Computed properties of SnSi4C5 (P3m1)

The starting structure is that of SiC (P3m1), with 1/5 of the Si replaced by Sn in one ordered arrangement.

We optimised the atoms and lattice with plane-wave PBE in our DFT code, keeping the symmetry. We then ran G0W0@PBE (VASP) on the result. For comparison we relaxed it with the machine-learned potential MACE-MPA-0+D3(BJ).

The G0W0@PBE k-mesh misses a band edge, which was reached by a step of 0.16 eV along the PBE bands. The formation energy's elemental references include diamond-cubic C.

The crystal is trigonal (P3m1). Its primitive cell in POSCAR format:
SnSi4C5
1.0
0 -2.7654 1.5966
0 2.7654 1.5966
-13.1408 0 0
C Si Sn
5 4 1
Direct
0 0 0.9687
0.6667 0.3333 0.3495
0.3333 0.6667 0.1581
0 0 0.5407
0.3333 0.6667 0.7291
0 0 0.3966
0.3333 0.6667 0.0137
0.6667 0.3333 0.2052
0.3333 0.6667 0.5879
0 0 0.8003

Property | PBE | G0W0@PBE | MACE-MPA-0+D3(BJ)
Band gap (eV) | 0.65 | 1.30 | n/a
Formation energy (eV/atom) | 0.049 | n/a | −0.026
Volume per atom (Å³) | 11.60 | n/a | 11.40
Mean static permittivity | 11.2 | n/a | n/a

In PBE the gap is indirect; the valence edge is mainly C p. The hybrid B3LYP in the program VASP disagrees on the band gap, giving 2.13 eV. The tight-binding model GFN1-xTB disagrees on the band gap, giving 2.03 eV.

At 0 K, PBE finds no imaginary vibration at the zone centre. In PBE it is unstable against its elements.

Computing times, on virtual CPUs of a shared Intel Xeon (Granite Rapids) server
Method | k-points | One run
PBE (our DFT code) | 9×9×2 | 32 s on 1 CPU
SCAN (VASP) | 9×9×2 | not given
B3LYP (VASP) | 5×5×1 | not given
G0W0@PBE (VASP) | 4×4×1 | not given
MACE-MPA-0+D3(BJ) | n/a | under 1 s on 1 CPU
One run is the wall time to compute the 10-atom cell from scratch, at fixed geometry with those k-points, plus any analysis of its bands, orbitals and charges, which differs between methods.